Crystal record: CaAu2GeS2Se2 (P21212)

CaAu2GeS2Se2 was derived from SrAu2GeS2Se2 (C2) by rearranging the S and Se atoms into a pattern of space group P21212, then replacing Sr by Ca.

How was it computed?
VASP relaxed the cell in HSE06, with PBE PAW potentials (S, Ca_sv, Ge_d, Se, Au), a 520 eV cutoff, Gaussian smearing of 0.02 eV, 25% exact exchange screened at 0.2 1/Å, and energies, forces and stresses corrected to twice the k-points along each axis by r2SCAN's change. A copy was also relaxed with r2SCAN (VASP).

Computing times, on virtual CPUs of a shared Intel Xeon server
Method | k-points | One run
HSE06 (VASP) | 3×3×2 | 16 min on 16 CPUs
r2SCAN (VASP) | 4×4×3 | 3.6 min on 6 CPUs
mBEEF (VASP) | 4×4×3 | 5.4 min on 4 CPUs
M06-2X (VASP) | 2×2×2 | 8.2 min on 12 CPUs
One run is the wall time to compute the 16-atom cell from scratch, at fixed geometry with those k-points, plus any analysis of its bands, orbitals and charges, which differs between methods. Semilocal runs correct the energies, forces and stresses of HSE06 (VASP) for a coarse k-mesh, and a single run's time leaves them out.

A machine-learned potential finds that this structure, once disturbed, distorts and gains at least 14 meV per atom. The formation energy's elemental references include the S8 molecule. The HSE06 k-mesh is coarse, which can put its gap about 0.05 eV off.

What does the calculation predict?
Property | HSE06 | r2SCAN
Band gap (eV) | 2.05 | 1.47
Formation energy (eV/atom) | −0.710 | −0.740
Volume per atom (Å³) | 25.84 | 24.93
Harmonic-mean electron mass (m_e) | n/a | 0.369

In HSE06 the gap is direct; the valence edge is mainly Au d and Au s. M06-2X typically makes a semiconductor's gap 2.3 eV too wide. The hybrid M06-2X in the program VASP disagrees on the band gap, giving 4.33 eV. PBEsol in the program VASP disagrees on the harmonic-mean electron mass, giving 0.635 m_e. The machine-learned potential MACE-MPA-0+D3(BJ) has no result, as it relaxes the parent to another structure.

Where are the atoms?
{"space_group": "P21212 (No. 18)", "abc_angstrom": [7.122, 8.935, 6.497], "angles": [90, 90, 90], "sites": [["S", "4c", 0.331, 0.3394, 0.0414], ["Se", "4c", 0.2228, 0.1329, 0.566], ["Ge", "2a", 0, 0, 0.7661], ["Ca", "2b", 0, 0.5, 0.1452], ["Au", "4c", 0.7916, 0.025, 0.261]]}